Relaxed structures: RhCuAl4

In RhCuAl4, a fraction x of the Rh atoms was replaced by Co. Every composition used one cell of 12 atoms with 2 of these sites, and the atoms and the lattice relaxed.

RhCuAl4 (I422), relaxed in PBEsol (GPAW):
{"group": "I422", "cell": {"a": 5.99, "c": 5.007}, "sites": [["Al", "8j", 0.1647, 0.3353, 0.25], ["Cu", "2b", 0, 0, 0.5], ["Rh", "2a", 0, 0, 0]]}

CoCuAl4 (I422), relaxed in PBEsol (GPAW):
{"group": "I422", "cell": {"a": 5.879, "c": 4.839}, "sites": [["Al", "8j", 0.1681, 0.3319, 0.25], ["Co", "2a", 0, 0, 0], ["Cu", "2b", 0, 0, 0.5]]}
